Relaxed structures: AgGaS2

Biaxial strain was applied to AgGaS2 in the (110) plane. Positive strain is tensile. The atoms and the rest of the lattice relaxed, so that the only stress is the imposed one.

AgGaS2 (I-42d), -3% biaxial strain in the (110) plane, relaxed in HSE06 (our DFT code):
{"group": "Fdd2", "cell": {"a": 7.915, "b": 8.396, "c": 10.149}, "sites": [["Ag", "8a", 0, 0, 0.2443], ["Ga", "8a", 0, 0, 0.7486], ["S", "16b", 0.0181, 0.2712, 0.1285]]}

AgGaS2 (I-42d), -3% biaxial strain in the (110) plane, relaxed in PBEsol (our DFT code):
{"group": "Fdd2", "cell": {"a": 7.753, "b": 8.229, "c": 10.183}, "sites": [["Ag", "8a", 0, 0, 0.2564], ["Ga", "8a", 0, 0, 0.7513], ["S", "16b", 0.0141, 0.2332, 0.8712]]}

AgGaS2 (I-42d), -3% biaxial strain in the (110) plane, relaxed in r2SCAN (our DFT code):
{"group": "Fdd2", "cell": {"a": 7.896, "b": 8.387, "c": 10.08}, "sites": [["Ag", "8a", 0, 0, 0.2569], ["Ga", "8a", 0, 0, 0.7509], ["S", "16b", 0.0173, 0.2292, 0.8711]]}

AgGaS2 (I-42d), -1.5% biaxial strain in the (110) plane, relaxed in HSE06 (our DFT code):
{"group": "Fdd2", "cell": {"a": 8.037, "b": 8.273, "c": 10.306}, "sites": [["Ag", "8a", 0, 0, 0.2527], ["Ga", "8a", 0, 0, 0.7506], ["S", "16b", 0.0192, 0.2292, 0.8734]]}

AgGaS2 (I-42d), -1.5% biaxial strain in the (110) plane, relaxed in PBEsol (our DFT code):
{"group": "Fdd2", "cell": {"a": 7.873, "b": 8.107, "c": 10.34}, "sites": [["Ag", "8a", 0, 0, 0.253], ["Ga", "8a", 0, 0, 0.7506], ["S", "16b", 0.015, 0.2337, 0.8732]]}

AgGaS2 (I-42d), -1.5% biaxial strain in the (110) plane, relaxed in r2SCAN (our DFT code):
{"group": "Fdd2", "cell": {"a": 8.018, "b": 8.259, "c": 10.236}, "sites": [["Ag", "8a", 0, 0, 0.2533], ["Ga", "8a", 0, 0, 0.7504], ["S", "16b", 0.0185, 0.2298, 0.8732]]}

AgGaS2 (I-42d), +1.5% biaxial strain in the (110) plane, relaxed in HSE06 (our DFT code):
{"group": "Fdd2", "cell": {"a": 8.057, "b": 8.282, "c": 10.62}, "sites": [["Ag", "8a", 0, 0, 0.9978], ["Ga", "8a", 0, 0, 0.4995], ["S", "16b", 0.02, 0.2716, 0.8764]]}

AgGaS2 (I-42d), +1.5% biaxial strain in the (110) plane, relaxed in PBEsol (our DFT code):
{"group": "Fdd2", "cell": {"a": 7.885, "b": 8.112, "c": 10.655}, "sites": [["Ag", "8a", 0, 0, 0.0026], ["Ga", "8a", 0, 0, 0.5005], ["S", "16b", 0.0154, 0.2333, 0.6234]]}

AgGaS2 (I-42d), +1.5% biaxial strain in the (110) plane, relaxed in r2SCAN (our DFT code):
{"group": "Fdd2", "cell": {"a": 8.029, "b": 8.262, "c": 10.548}, "sites": [["Ag", "8a", 0, 0, 0.0029], ["Ga", "8a", 0, 0, 0.5003], ["S", "16b", 0.0191, 0.2292, 0.6234]]}

AgGaS2 (I-42d), +3% biaxial strain in the (110) plane, relaxed in HSE06 (our DFT code) (doubtful: two programs disagree under PBEsol):
{"group": "Fdd2", "cell": {"a": 7.963, "b": 8.405, "c": 10.777}, "sites": [["Ag", "8a", 0, 0, 0.0037], ["Ga", "8a", 0, 0, 0.5011], ["S", "16b", 0.0198, 0.2272, 0.6226]]}

AgGaS2 (I-42d), +3% biaxial strain in the (110) plane, relaxed in PBEsol (our DFT code) (doubtful: two programs disagree under PBEsol):
{"group": "Fdd2", "cell": {"a": 7.785, "b": 8.232, "c": 10.813}, "sites": [["Ag", "8a", 0, 0, 0.005], ["Ga", "8a", 0, 0, 0.5008], ["S", "16b", 0.0148, 0.2323, 0.6221]]}

AgGaS2 (I-42d), +3% biaxial strain in the (110) plane, relaxed in r2SCAN (our DFT code) (doubtful: two programs disagree under PBEsol):
{"group": "Fdd2", "cell": {"a": 7.927, "b": 8.384, "c": 10.704}, "sites": [["Ag", "8a", 0, 0, 0.9948], ["Ga", "8a", 0, 0, 0.4994], ["S", "16b", 0.0185, 0.2721, 0.8779]]}

AgGaS2 (I-42d), +3% biaxial strain in the (110) plane, relaxed in LDA (CP2K):
{"group": "Fdd2", "cell": {"a": 7.711, "b": 8.156, "c": 10.762}, "sites": [["Ag", "8a", 0, 0, 0.0051], ["Ga", "8a", 0, 0, 0.5009], ["S", "16b", 0.0141, 0.2331, 0.622]]}

AgGaS2 (I-42d), +3% biaxial strain in the (110) plane, other dimensions held, relaxed in HSE06 (our DFT code):
{"group": "Fdd2", "cell": {"a": 8.16, "b": 8.405, "c": 10.777}, "sites": [["Ag", "8a", 0, 0, 0.0011], ["Ga", "8a", 0, 0, 0.501], ["S", "16b", 0.0215, 0.2269, 0.624]]}

AgGaS2 (I-42d), +3% biaxial strain in the (110) plane, other dimensions held, relaxed in PBEsol (our DFT code):
{"group": "Fdd2", "cell": {"a": 7.993, "b": 8.232, "c": 10.813}, "sites": [["Ag", "8a", 0, 0, 0.0018], ["Ga", "8a", 0, 0, 0.5008], ["S", "16b", 0.0164, 0.2324, 0.6237]]}

AgGaS2 (I-42d), +3% biaxial strain in the (110) plane, other dimensions held, relaxed in r2SCAN (our DFT code):
{"group": "Fdd2", "cell": {"a": 8.14, "b": 8.384, "c": 10.704}, "sites": [["Ag", "8a", 0, 0, 0.9983], ["Ga", "8a", 0, 0, 0.4993], ["S", "16b", 0.0205, 0.2721, 0.8762]]}
